Relaxed structures: La2Pt6PdB

In La2Pt6PdB, one Pt atom in 24 was replaced by Ni or Ga. All runs used one cell of 40 atoms, in which the atoms and the lattice relaxed.

La2Pt6PdB (R-3m), relaxed in r2SCAN:
{"group": "R-3m", "cell": {"a": 5.613, "c": 20.628}, "sites": [["B", "3b", 0, 0, 0.5], ["La", "6c", 0, 0, 0.2876], ["Pd", "3a", 0, 0, 0], ["Pt", "18h", 0.0112, 0.5056, 0.7724]]}

La2Pt6PdB (R-3m), relaxed in PBEsol:
{"group": "R-3m", "cell": {"a": 5.597, "c": 20.231}, "sites": [["B", "3b", 0, 0, 0.5], ["La", "6c", 0, 0, 0.288], ["Pd", "3a", 0, 0, 0], ["Pt", "18h", 0.0134, 0.5067, 0.7731]]}

Ni substituting for Pt in La2Pt6PdB (R-3m), 1 in 24, relaxed in r2SCAN:
40
Lattice="5.6573 3.2289 -6.8023 5.6065 -3.2369 6.7564 0.0324 -6.5138 -6.8023" pbc="T T T"
Pt 4.284 -3.998 -11.466
Pt 6.991 -3.913 -11.322
La 5.642 -3.23 -7.724
Pd 3.034 -1.634 -6.829
La 2.805 -4.867 -5.958
La 8.432 -4.901 -5.972
La 5.743 -0.068 -5.37
Pt 11.172 -4.836 -4.921
Pt 4.222 -7.261 -4.728
Pt 5.587 -4.897 -4.728
Pt 2.759 -0.069 -4.664
Pt 6.944 -7.257 -4.594
Ni 9.9 -2.468 -4.617
Pt 4.039 -2.456 -4.52
Pt 7.321 -2.537 -4.539
Pt 8.67 -0.2 -4.539
B 0.105 -3.308 -3.473
B 5.645 -3.273 -3.44
B 2.838 1.609 -3.419
Pt 9.806 -4.088 -2.361
Pt 2.754 -6.411 -2.169
Pt 8.462 -6.432 -2.239
Pt 4.117 -4.05 -2.169
Pt 7.1 -4.08 -2.155
Pt 5.635 -1.567 -2.231
Pt 6.987 0.775 -2.231
Pt 4.264 0.786 -2.139
Pt 1.394 -4.052 -2.018
La 5.634 -6.5 -1.074
La 8.557 -1.693 -0.957
La 2.774 -1.629 -0.922
Pd 0.087 -0.168 -0.027
Pd 5.718 -0.054 -0.037
Pd 2.973 -4.964 0.074
La 5.616 -3.209 0.83
Pt 6.929 -5.615 1.882
B 2.812 -1.61 3.362
Pt 5.598 -4.805 4.441
Pt 4.238 -2.466 4.648
Pt 6.956 -2.47 4.563

Ni substituting for Pt in La2Pt6PdB (R-3m), 1 in 24, relaxed in PBEsol:
40
Lattice="5.6159 3.2245 -6.7056 5.5766 -3.2197 6.6758 0.0155 -6.4757 -6.7056" pbc="T T T"
Pt 5.527 -1.588 -11.504
Pt 4.252 -3.958 -11.287
Pt 6.931 -3.889 -11.168
La 5.593 -3.207 -7.59
Pd 3 -1.609 -6.737
Pd 5.693 3.057 -6.737
La 8.37 -4.858 -5.88
La 2.784 -4.841 -5.885
La 5.693 -0.054 -5.361
Pt 1.323 -2.367 -4.798
Pt 4.2 -7.216 -4.626
Pt 5.549 -4.879 -4.626
Pt 2.739 -0.078 -4.581
Pt 6.891 -7.212 -4.525
Pt 7.258 -2.496 -4.454
Pt 4.018 -2.432 -4.462
Ni 9.825 -2.439 -4.542
Pt 8.59 -0.187 -4.454
B 2.807 -8.077 -3.379
B 0.098 -3.29 -3.422
B 5.598 -3.242 -3.379
Pt 9.728 -4.053 -2.322
Pt 8.403 -6.379 -2.202
Pt 5.592 -1.544 -2.194
Pt 6.933 0.779 -2.194
Pt 2.732 -6.365 -2.138
Pt 7.043 -4.062 -2.115
Pt 4.078 -4.033 -2.138
Pt 4.242 0.785 -2.126
Pt 1.374 -4.027 -1.971
La 5.59 -6.461 -1.024
La 8.481 -1.663 -0.929
La 2.758 -1.614 -0.884
Pd 5.661 -0.035 -0.027
Pd 2.939 -4.93 0.084
La 5.576 -3.194 0.826
B 8.39 -1.611 3.303
Pt 5.558 -4.773 4.384
Pt 6.91 -2.462 4.504
Pt 4.223 -2.443 4.591

Ga substituting for Pt in La2Pt6PdB (R-3m), 1 in 24, relaxed in r2SCAN:
40
Lattice="5.6066 3.2549 -6.8864 5.5888 -3.2267 6.885 -0.0155 -6.4829 -6.8864" pbc="T T T"
Pt 4.188 -3.93 -11.642
Pt 6.907 -3.87 -11.505
La 5.54 -3.226 -7.786
Pd 2.91 -1.631 -6.923
La 8.31 -4.904 -6.129
La 2.742 -4.829 -6.019
La 5.662 -0.023 -5.52
Pt 11.044 -4.757 -4.884
Pt 4.169 -7.227 -4.763
Pt 5.532 -4.866 -4.763
Pt 2.702 -0.048 -4.756
Pt 6.879 -7.218 -4.691
Pt 7.178 -2.505 -4.593
Pt 4.01 -2.433 -4.619
Pt 8.57 -0.095 -4.593
Ga 9.733 -2.374 -4.474
B 2.782 -8.053 -3.447
B 0.255 -3.393 -3.383
B 5.554 -3.252 -3.447
Pt 8.418 -6.375 -2.256
Pt 9.742 -4.02 -2.303
Pt 7.035 -4.032 -2.161
Pt 5.593 -1.538 -2.241
Pt 4.229 0.804 -2.213
Pt 6.94 0.794 -2.241
Pt 2.724 -6.401 -2.129
Pt 4.095 -4.028 -2.129
Pt 1.409 -4.059 -1.863
La 5.616 -6.488 -1.097
La 2.769 -1.571 -0.899
La 8.477 -1.648 -0.914
Pd 0.072 -0.09 -0.036
Pd 5.62 0.001 -0.041
Pd 3.038 -5 0.157
La 5.606 -3.131 0.757
Pt 6.847 -5.572 2.002
B 8.388 -1.597 3.396
Pt 5.557 -4.813 4.583
Pt 6.935 -2.489 4.63
Pt 4.213 -2.462 4.725

Ga substituting for Pt in La2Pt6PdB (R-3m), 1 in 24, relaxed in PBEsol:
40
Lattice="5.5783 3.245 -6.7701 5.5682 -3.2148 6.776 -0.0211 -6.4534 -6.7701" pbc="T T T"
Pt 4.17 -3.893 -11.43
Pt 6.861 -3.831 -11.299
La 5.512 -3.214 -7.613
Pd 2.887 -1.614 -6.809
La 8.265 -4.875 -6.038
La 2.721 -4.804 -5.941
La 5.623 -0.014 -5.429
Pt 10.985 -4.73 -4.811
Pt 4.153 -7.189 -4.652
Pt 5.503 -4.852 -4.652
Pt 2.678 -0.06 -4.659
Pt 6.839 -7.181 -4.597
Pt 7.143 -2.475 -4.512
Pt 3.97 -2.422 -4.529
Pt 8.515 -0.099 -4.512
Ga 9.7 -2.368 -4.395
B 2.753 -8.024 -3.388
B 5.526 -3.221 -3.388
B 0.283 -3.396 -3.323
Pt 9.718 -4.007 -2.25
Pt 8.393 -6.333 -2.225
Pt 5.571 -1.525 -2.2
Pt 4.219 0.797 -2.195
Pt 6.906 0.787 -2.2
Pt 2.703 -6.36 -2.107
Pt 4.06 -4.01 -2.107
Pt 7.02 -4.016 -2.142
Pt 1.393 -4.037 -1.775
La 5.589 -6.46 -1.112
La 8.438 -1.639 -0.879
La 2.761 -1.562 -0.843
Pd 0.063 -0.089 -0.039
Pd 5.575 0.014 -0.03
Pd 3.043 -4.99 0.154
La 5.576 -3.116 0.732
Pt 6.81 -5.544 1.959
B 8.35 -1.588 3.344
Pt 5.551 -4.808 4.52
Pt 6.903 -2.498 4.545
Pt 4.209 -2.467 4.628
